Computed properties of Sc2Te (P63mc)

This crystal was derived from Sc2S (P63mc) by replacing S by Te.

Structure relaxed by r2SCAN in the program VASP. Also run on that structure: the hybrid HSE06 (VASP). Relaxed separately: PBEsol (VASP) and the machine-learned potential SevenNet-l3i5.

Computing times, on virtual CPUs of a shared Intel Xeon server
Method | k-points | One run
r2SCAN (VASP) | 11×11×3 | 4.6 min on 1 CPU
PBEsol (VASP) | 11×11×3 | 2.1 min on 1 CPU
SCAN (VASP) | 11×11×3 | 9.1 min on 1 CPU
MS-B86bl (VASP) | 11×11×3 | 4.8 min on 1 CPU
HSE06 (VASP) | 12×12×4 | 52 min on 16 CPUs
SevenNet-l3i5 | n/a | under 1 s on 1 CPU
One run is the wall time to compute the 6-atom cell from scratch, at fixed geometry with those k-points, plus any analysis of its bands, orbitals and charges, which differs between methods. HSE06 (VASP) takes its exact exchange from every second k-point along each axis.

A machine-learned potential finds that this structure, once disturbed, distorts and gains at least 127 meV per atom. HSE06 tends to make a metal's bands too wide and its moments too large, so a GGA is often nearer to measurement. The density of states is a broadened average over interpolated bands, and can be 20% or more from the value at the Fermi level itself.

The crystal is hexagonal (P63mc). Its primitive cell in POSCAR format:
Sc2Te
1.0
3.8173 0 0
-1.9086 3.3059 0
0 0 12.6118
Te Sc
2 4
Direct
0.3333 0.6667 0.8663
0.6667 0.3333 0.3663
0 0 0.0173
0 0 0.5173
0.3333 0.6667 0.216
0.6667 0.3333 0.716

At 0 K, SevenNet-l3i5 finds no imaginary vibration in a supercell of 24 atoms.

Formation energy (eV/atom): r2SCAN gives −0.693, PBEsol gives −0.610, SevenNet-l3i5 gives −0.614
Volume per atom (Å³): r2SCAN gives 26.53, PBEsol gives 25.32, SevenNet-l3i5 gives 26.10
Bulk modulus (GPa): SevenNet-l3i5 gives 46
Density of states at E_F (states/eV per atom): r2SCAN gives 1.33, HSE06 gives 0.91, PBEsol gives 1.37

It has no band gap in r2SCAN, and the states at the Fermi level are mainly Sc d. It has none in HSE06 either. r2SCAN in the program GPAW has no result, as it didn't converge within the allowed steps. PBEsol in the program GPAW has no result, as it didn't converge within the allowed steps.